Relaxed structures: Co2Si

In Co2Si, one Co atom in 16 (site 1 of 2) was replaced by Li, Ge or Sn. All runs used one cell of 24 atoms, in which the atoms and the lattice relaxed.

Li substituting for Co (site 1 of 2) in Co2Si (Pnma), 1 in 16, spin-polarized, relaxed in PBEsol:
24
Lattice="-4.8107 3.6873 -0.0343 4.8107 3.6873 0.0343 -0.0497 3.6873 -6.9607" pbc="T T T"
Co -1.58 4.609 -6.49
Co -1.612 8.296 -6.544
Si 0.949 8.296 -6.264
Si 0.916 4.609 -6.225
Co 4.598 6.434 -5.399
Co -0.212 6.472 -5.434
Co 2.183 6.449 -4.978
Co -2.628 6.456 -5.012
Si -1.48 8.296 -4.271
Si -1.492 4.609 -4.222
Co 0.784 4.609 -3.936
Co 0.776 8.296 -3.934
Co -0.907 2.752 -3.042
Co -0.907 6.466 -3.042
Si 1.363 2.75 -2.745
Si 1.363 6.469 -2.745
Co -2.238 4.609 -1.99
Li 2.602 4.609 -1.802
Co -4.633 4.609 -1.557
Co 0.179 4.609 -1.571
Si -0.91 2.772 -0.713
Si -0.91 6.446 -0.713
Co 1.6 2.734 -0.45
Co -3.21 2.797 -0.484

Ge substituting for Co (site 1 of 2) in Co2Si (Pnma), 1 in 16, spin-polarized, relaxed in PBEsol:
24
Lattice="-4.8061 3.691 -0.0504 4.8061 3.691 0.0504 -0.0729 3.691 -7.0636" pbc="T T T"
Co -1.651 8.305 -6.682
Co 3.202 8.305 -6.549
Si 0.901 4.614 -6.301
Si 0.912 8.305 -6.288
Co 4.553 6.449 -5.463
Co -0.253 6.469 -5.514
Co -2.661 6.458 -5.086
Co 2.145 6.461 -5.036
Si -1.487 8.305 -4.452
Si -1.521 4.614 -4.275
Co 0.726 4.614 -4.027
Co 0.729 8.305 -4.012
Co -0.977 2.7 -3.062
Co -0.977 6.527 -3.062
Si 1.305 2.698 -2.823
Si 1.305 6.53 -2.823
Co -2.235 4.614 -2.048
Ge 2.649 4.614 -1.78
Co 0.263 4.614 -1.615
Co -4.627 4.614 -1.541
Si -0.813 2.834 -0.677
Si -0.813 6.394 -0.677
Co 1.628 2.75 -0.46
Co -3.178 2.787 -0.51

Ge substituting for Co (site 1 of 2) in Co2Si (Pnma), 1 in 16, spin-polarized, relaxed in HSE06 (doubtful):
24
Lattice="-4.8648 3.7984 -0.1328 4.8648 3.7984 0.1328 -0.1951 3.7984 -7.045" pbc="T T T"
Co -1.661 8.546 -6.722
Co -1.549 4.748 -6.57
Si 0.918 4.748 -6.37
Si 0.926 8.546 -6.242
Co -0.305 6.715 -5.386
Co 4.56 6.58 -5.253
Co -2.794 6.704 -5.202
Co 2.07 6.59 -5.069
Si -1.573 8.546 -4.476
Si -1.917 4.748 -4.361
Co 0.337 4.748 -4.095
Co 0.64 8.546 -3.897
Co -1.256 2.811 -2.98
Co -1.256 6.685 -2.98
Si 1.146 2.886 -2.863
Si 1.146 6.61 -2.863
Co -2.274 4.748 -2.006
Co -4.652 4.748 -1.684
Ge 2.672 4.748 -1.653
Co 0.25 4.748 -1.63
Co -3.076 2.815 -0.643
Si -0.673 2.886 -0.609
Si -0.673 6.61 -0.609
Co 1.789 2.883 -0.511

Sn substituting for Co (site 1 of 2) in Co2Si (Pnma), 1 in 16, spin-polarized, relaxed in PBEsol:
24
Lattice="-4.8757 3.7241 -0.04 4.8757 3.7241 0.04 -0.0578 3.7241 -7.0833" pbc="T T T"
Co -1.673 8.379 -6.713
Co -1.592 4.655 -6.573
Si 0.95 4.655 -6.276
Si 0.967 8.379 -6.328
Co -0.22 6.523 -5.527
Co 4.656 6.512 -5.487
Co -2.669 6.515 -5.089
Co 2.206 6.519 -5.049
Si -1.443 8.379 -4.52
Si -1.49 4.655 -4.288
Co 0.749 8.379 -4.073
Co 0.8 4.655 -3.983
Co -0.96 2.767 -3.1
Co -0.96 6.544 -3.1
Si 1.268 2.656 -2.841
Si 1.268 6.654 -2.841
Co -2.289 4.655 -2.074
Sn 2.635 4.655 -1.867
Co 0.149 4.655 -1.585
Co -4.663 4.655 -1.501
Si -0.822 2.853 -0.648
Si -0.822 6.457 -0.648
Co -3.244 2.833 -0.486
Co 1.632 2.753 -0.446

Sn substituting for Co (site 1 of 2) in Co2Si (Pnma), 1 in 16, spin-polarized, relaxed in HSE06 (doubtful):
24
Lattice="-4.9282 3.8299 -0.1339 4.9282 3.8299 0.1339 -0.1946 3.8299 -7.1095" pbc="T T T"
Co -1.707 8.617 -6.8
Co -1.527 4.787 -6.603
Si 0.935 4.787 -6.392
Si 0.977 8.617 -6.264
Co -0.287 6.775 -5.453
Co -0.287 10.459 -5.453
Co -2.822 6.76 -5.23
Co 2.107 6.645 -5.096
Si -1.527 8.617 -4.599
Si -1.948 4.787 -4.418
Co 0.344 4.787 -4.125
Co 0.647 8.617 -3.92
Co -1.235 2.904 -3.068
Co -1.235 6.671 -3.068
Si 1.124 2.877 -2.881
Si 1.124 6.697 -2.881
Co -2.315 4.787 -2.029
Co -4.678 4.787 -1.689
Sn 2.686 4.787 -1.739
Co 0.189 4.787 -1.645
Co -3.162 2.872 -0.588
Si -0.68 2.926 -0.591
Si -0.68 6.649 -0.591
Co 1.766 2.873 -0.454
